Relaxed structures: Hf3TiO8

In Hf3TiO8, every O atom was replaced by S or Se. Each began in the structure of Hf3TiO8, and the atoms and the lattice relaxed within its symmetry.

Hf3TiO8 (C2/m), relaxed in r2SCAN (our DFT code):
{"group": "C2/m", "cell": {"a": 9.526, "b": 6.319, "c": 4.787, "beta": 90.08}, "sites": [["Hf", "2c", 0, 0, 0.5], ["Hf", "4e", 0.25, 0.25, 0], ["O", "4i", 0.148, 0, 0.8133], ["O", "4i", 0.1509, 0.5, 0.7911], ["O", "8j", 0.0958, 0.2623, 0.3103], ["Ti", "2d", 0, 0.5, 0.5]]}

Hf3TiO8 (C2/m), relaxed in PBEsol (our DFT code):
{"group": "C2/m", "cell": {"a": 9.511, "b": 6.295, "c": 4.78, "beta": 90.04}, "sites": [["Hf", "2c", 0, 0, 0.5], ["Hf", "4e", 0.25, 0.25, 0], ["O", "4i", 0.1478, 0, 0.8132], ["O", "4i", 0.1509, 0.5, 0.7911], ["O", "8j", 0.0959, 0.2626, 0.3103], ["Ti", "2d", 0, 0.5, 0.5]]}

Hf3TiO8 (C2/m), relaxed in AM05 (VASP):
{"group": "C2/m", "cell": {"a": 9.502, "b": 6.277, "c": 4.77, "beta": 90.06}, "sites": [["Hf", "2c", 0, 0, 0.5], ["Hf", "4e", 0.25, 0.25, 0], ["O", "4i", 0.1484, 0, 0.8123], ["O", "4i", 0.1513, 0.5, 0.7927], ["O", "8j", 0.096, 0.2613, 0.3098], ["Ti", "2d", 0, 0.5, 0.5]]}

Hf3TiS8 (C2/m), relaxed in PBEsol (our DFT code):
{"group": "C2/m", "cell": {"a": 11.184, "b": 7.128, "c": 6.194, "beta": 90.2}, "sites": [["Hf", "2c", 0, 0, 0.5], ["Hf", "4e", 0.25, 0.25, 0], ["S", "4i", 0.1223, 0, 0.1555], ["S", "4i", 0.1248, 0.5, 0.1664], ["S", "8j", 0.1222, 0.2606, 0.6554], ["Ti", "2d", 0, 0.5, 0.5]]}

Hf3TiS8 (C2/m), relaxed in AM05 (VASP):
{"group": "C2/m", "cell": {"a": 11.289, "b": 7.131, "c": 6.184, "beta": 90.23}, "sites": [["Hf", "2c", 0, 0, 0.5], ["Hf", "4e", 0.25, 0.25, 0], ["S", "4i", 0.1255, 0, 0.1598], ["S", "4i", 0.1283, 0.5, 0.1697], ["S", "8j", 0.1191, 0.2602, 0.6595], ["Ti", "2d", 0, 0.5, 0.5]]}

Hf3TiSe8 (C2/m), relaxed in r2SCAN (our DFT code):
{"group": "C2/m", "cell": {"a": 11.897, "b": 7.518, "c": 6.555, "beta": 90.23}, "sites": [["Hf", "2c", 0, 0, 0.5], ["Hf", "4e", 0.25, 0.25, 0], ["Se", "4i", 0.124, 0, 0.1573], ["Se", "4i", 0.1261, 0.5, 0.1653], ["Se", "8j", 0.1214, 0.2591, 0.6565], ["Ti", "2d", 0, 0.5, 0.5]]}

Hf3TiSe8 (C2/m), relaxed in PBEsol (our DFT code):
{"group": "C2/m", "cell": {"a": 11.642, "b": 7.36, "c": 6.546, "beta": 90.2}, "sites": [["Hf", "2c", 0, 0, 0.5], ["Hf", "4e", 0.25, 0.25, 0], ["Se", "4i", 0.1175, 0, 0.152], ["Se", "4i", 0.1192, 0.5, 0.1609], ["Se", "8j", 0.1278, 0.2595, 0.6512], ["Ti", "2d", 0, 0.5, 0.5]]}
